Relaxed structures: Y3TaO7

In Y3TaO7, every O atom was replaced by S or Se. Each began in the structure of Y3TaO7, and the atoms and the lattice relaxed within its symmetry.

Y3TaO7 (Cmcm), relaxed in r2SCAN (VASP):
{"group": "Cmcm", "cell": {"a": 7.41, "b": 10.495, "c": 7.471}, "sites": [["O", "4c", 0, 0.1291, 0.25], ["O", "4c", 0, 0.138, 0.75], ["O", "4c", 0, 0.4339, 0.75], ["O", "16h", 0.197, 0.3753, 0.0321], ["Ta", "4b", 0, 0.5, 0], ["Y", "4a", 0, 0, 0], ["Y", "8g", 0.233, 0.2669, 0.75]]}

Y3TaS7 (Cmcm), unstable to distortion according to a learned potential, relaxed in PBEsol (VASP):
{"group": "Cmcm", "cell": {"a": 8.719, "b": 12.49, "c": 9.047}, "sites": [["S", "4c", 0, 0.1262, 0.25], ["S", "4c", 0, 0.1396, 0.75], ["S", "4c", 0, 0.4363, 0.75], ["S", "16h", 0.2038, 0.3722, 0.0395], ["Ta", "4b", 0, 0.5, 0], ["Y", "4a", 0, 0, 0], ["Y", "8g", 0.2234, 0.2826, 0.75]]}

Y3TaSe7 (Cmcm), unstable to distortion according to a learned potential, relaxed in PBEsol (VASP):
{"group": "Cmcm", "cell": {"a": 9.1, "b": 13.074, "c": 9.518}, "sites": [["Se", "4c", 0, 0.1255, 0.25], ["Se", "4c", 0, 0.1401, 0.75], ["Se", "4c", 0, 0.4378, 0.75], ["Se", "16h", 0.2057, 0.3715, 0.0408], ["Ta", "4b", 0, 0.5, 0], ["Y", "4a", 0, 0, 0], ["Y", "8g", 0.2222, 0.2852, 0.75]]}
